Relaxed structures: BaAg2SnS2Se2

In BaAg2SnS2Se2, one Se atom in 8 was replaced by P, Te or I. All runs used one cell of 32 atoms, in which the atoms and the lattice relaxed.

BaAg2SnS2Se2 (C2), relaxed in r2SCAN:
{"group": "C2", "cell": {"a": 10.853, "b": 7.396, "c": 7.005, "beta": 129.8}, "sites": [["Ag", "4c", 0.1811, 0.997, 0.1653], ["Ba", "2a", 0, 0.4938, 0], ["S", "4c", 0.1704, 0.1947, 0.8714], ["Se", "4c", 0.1715, 0.8085, 0.4639], ["Sn", "2b", 0, 0.0132, 0.5]]}

P substituting for Se in BaAg2SnS2Se2 (C2), 1 in 8, relaxed in r2SCAN:
32
Lattice="4.4599 7.3218 -5.3594 4.4793 -7.3607 -5.3968 -10.8489 0.0142 0.0956" pbc="T T T"
Ba 3.498 -0.061 -10.679
Ag -0.709 -0.016 -9.77
P 3.351 2.214 -8.259
Se -2.138 -1.462 -8.195
Sn 6.7 0.051 -8.062
Sn 1.281 -3.598 -7.991
Sn 1.388 3.647 -7.988
Se 4.665 -1.451 -7.852
Se -0.752 2.252 -7.769
Ag 3.218 0.269 -6.554
Ag -2.17 3.664 -6.171
Ag -2.116 -3.747 -6.084
S -3.966 -5.919 -6.025
S 1.502 -2.269 -5.995
S -3.941 1.411 -5.972
S 1.448 5.098 -6.016
Ba 4.458 3.607 -5.418
Ba -6.358 -3.717 -5.264
Ba -0.971 -0.078 -5.348
S 2.054 -5.927 -4.696
S 2.004 1.437 -4.734
S -3.385 -2.252 -4.596
S -3.399 5.102 -4.595
Ag 0.284 -3.763 -4.384
Ag -5.138 -0.038 -4.401
Ag 0.261 3.639 -4.421
Se -6.598 -1.404 -2.813
Se -1.184 2.231 -2.825
Sn 2.226 0.092 -2.733
Se 0.208 -1.436 -2.517
Se -5.239 2.264 -2.411
Ag -1.25 -0.07 -0.882

P substituting for Se in BaAg2SnS2Se2 (C2), 1 in 8, relaxed in PBEsol:
32
Lattice="4.3855 7.1705 -5.2973 4.4194 -7.2251 -5.3445 -10.6601 0.025 0.116" pbc="T T T"
Ag -0.673 -0.032 -9.637
P 3.321 2.164 -8.217
Se -2.049 -1.487 -8.077
Sn 1.269 -3.537 -7.896
Sn -4.059 0.052 -7.859
Se 4.572 -1.487 -7.784
Se -0.749 2.178 -7.682
Ag 3.222 0.288 -6.502
Ag -2.137 3.571 -6.083
S -3.87 -5.775 -5.9
Ag -2.076 -3.723 -5.94
S 1.52 -2.182 -5.913
S -3.848 1.422 -5.87
S 1.444 5.025 -5.9
Ba 4.387 3.525 -5.366
Ba -0.94 -0.091 -5.287
Ba -6.242 -3.641 -5.188
Ba -0.957 7.138 -5.21
S 2.008 -5.793 -4.671
S 1.973 1.423 -4.725
S -3.362 -2.151 -4.573
S -3.357 5.023 -4.563
Ag 0.272 3.529 -4.368
Ag 0.339 -3.657 -4.34
Ag -5.042 -0.007 -4.326
Se -1.14 2.136 -2.771
Se -6.447 -1.402 -2.746
Sn 2.195 0.102 -2.7
Sn -3.013 -3.562 -2.603
Se 0.175 -1.438 -2.491
Se -5.202 2.193 -2.382
Ag -1.217 -0.068 -0.844

Te substituting for Se in BaAg2SnS2Se2 (C2), 1 in 8, relaxed in r2SCAN:
32
Lattice="4.4376 7.3964 -5.4081 4.5106 -7.4734 -5.4539 -10.9019 0.0536 0.061" pbc="T T T"
Ag -0.717 -0.003 -9.888
Se -2.124 -1.405 -8.264
Te 3.28 2.157 -8.333
Sn 1.285 -3.643 -8.134
Sn -4.167 0.09 -8.082
Se 4.723 -1.491 -7.96
Se -0.862 2.333 -7.895
Ag 3.252 -0.115 -6.287
Ag -2.177 -3.78 -6.214
S 1.498 -2.267 -6.157
Ag -2.29 3.673 -6.245
S -3.944 -5.999 -6.096
S -4.018 1.444 -6.08
S 1.419 5.145 -6.08
Ba 4.507 -3.801 -5.474
Ba -0.972 7.273 -5.481
Ba -0.973 -0.045 -5.394
Ba -6.442 3.731 -5.283
S 2.122 -6.041 -4.756
S -3.429 -2.238 -4.717
S 2.036 1.416 -4.711
S -3.442 5.171 -4.676
Ag 0.361 -3.765 -4.582
Ag -5.222 0.009 -4.49
Ag 0.244 3.661 -4.496
Se -6.675 -1.395 -2.913
Se -1.218 2.292 -2.888
Sn -3.28 -3.546 -2.692
Sn 2.22 0.089 -2.706
Se 0.202 -1.431 -2.508
Se -5.265 2.342 -2.446
Ag -1.19 -0.013 -0.888

Te substituting for Se in BaAg2SnS2Se2 (C2), 1 in 8, relaxed in PBEsol:
32
Lattice="4.3733 7.2385 -5.351 4.4378 -7.3112 -5.3986 -10.7197 0.047 0.0729" pbc="T T T"
Ag -0.7 -0.008 -9.774
Se -2.054 -1.411 -8.154
Te 3.252 2.076 -8.233
Sn 1.269 -3.55 -8.047
Sn -4.091 0.101 -7.987
Se 4.616 -1.482 -7.896
Se -0.868 2.256 -7.815
Ag 3.195 -0.119 -6.209
Ag -2.24 3.586 -6.151
Ag -2.133 -3.732 -6.099
S 1.485 -2.178 -6.061
S -3.859 -5.845 -5.982
S -3.938 1.454 -5.977
S 1.427 5.069 -5.976
Ba 4.44 -3.717 -5.426
Ba -0.947 7.112 -5.423
Ba -0.948 -0.051 -5.336
Ba -6.329 3.646 -5.223
S 2.081 -5.875 -4.744
S -3.38 -2.152 -4.698
S 1.998 1.424 -4.686
S -3.393 5.099 -4.65
Ag 0.388 -3.722 -4.546
Ag -5.126 0.014 -4.433
Ag 0.265 3.563 -4.449
Se -6.53 -1.404 -2.871
Se -1.167 2.206 -2.842
Sn -3.227 -3.448 -2.658
Sn 2.184 0.097 -2.674
Se 0.177 -1.445 -2.5
Se -5.21 2.264 -2.42
Ag -1.177 -0.024 -0.888

I substituting for Se in BaAg2SnS2Se2 (C2), 1 in 8, relaxed in r2SCAN:
32
Lattice="4.4908 7.4649 -5.4628 4.3949 -7.4284 -5.4912 -10.8038 -0.0697 0.0783" pbc="T T T"
Ag -0.665 -0.03 -9.958
I 3.064 2.406 -8.402
Se -2.09 -1.399 -8.309
Sn 1.269 -3.655 -8.208
Sn 6.66 0.161 -8.219
Se 4.64 -1.364 -7.986
Se -0.761 2.181 -8.011
Ag -2.136 -3.791 -6.418
Ag 3.208 -0.105 -6.266
Ag -2.208 3.47 -6.285
S 1.47 -2.271 -6.231
S -3.955 -6.086 -6.127
S -4.042 1.455 -6.15
S 1.577 5.227 -5.943
Ba -6.324 -3.876 -5.478
Ba -0.944 -0.069 -5.439
Ba -0.873 7.332 -5.421
Ba -6.359 3.654 -5.294
S -3.333 -2.292 -4.94
S 1.985 -5.975 -4.774
S 2.054 1.423 -4.723
S -3.307 5.084 -4.738
Ag 0.373 -3.73 -4.576
Ag -5.102 -0.146 -4.614
Ag 0.345 3.67 -4.494
Se -6.392 -1.531 -2.868
Se -1.107 2.256 -2.915
Sn -3.881 -3.065 -2.618
Sn -8.543 -0.023 -2.641
Se 0.204 -1.465 -2.52
Se -5.112 2.213 -2.493
Ag -1.205 -0.041 -0.875

I substituting for Se in BaAg2SnS2Se2 (C2), 1 in 8, relaxed in PBEsol:
32
Lattice="4.4071 7.2916 -5.401 4.3377 -7.2709 -5.4291 -10.6179 -0.0501 0.0892" pbc="T T T"
Ag -0.612 -0.055 -9.848
I 3.019 2.326 -8.297
Se -2.004 -1.413 -8.199
Sn 1.261 -3.569 -8.11
Sn -4.047 0.106 -8.04
Se 4.538 -1.366 -7.885
Se -0.763 2.065 -7.926
Ag -2.104 -3.726 -6.375
Ag 3.147 -0.097 -6.183
Ag -2.131 3.408 -6.208
S 1.457 -2.183 -6.126
S -3.849 -5.906 -6.02
S -3.939 1.459 -6.035
S 1.598 5.148 -5.802
Ba -6.198 -3.781 -5.381
Ba -0.942 -0.062 -5.368
Ba -0.85 7.169 -5.352
Ba -6.252 3.572 -5.228
S -3.28 -2.23 -4.928
S 1.948 -5.791 -4.738
S 1.986 1.434 -4.705
S -3.257 5.009 -4.715
Ag -4.999 -0.172 -4.58
Ag 0.325 -3.623 -4.54
Ag 0.339 3.604 -4.429
Se -1.058 2.176 -2.859
Se -6.255 -1.515 -2.814
Sn -3.785 -2.987 -2.561
Sn -8.404 0.002 -2.607
Se 0.144 -1.455 -2.488
Se -5.048 2.111 -2.487
Ag -1.186 -0.015 -0.841
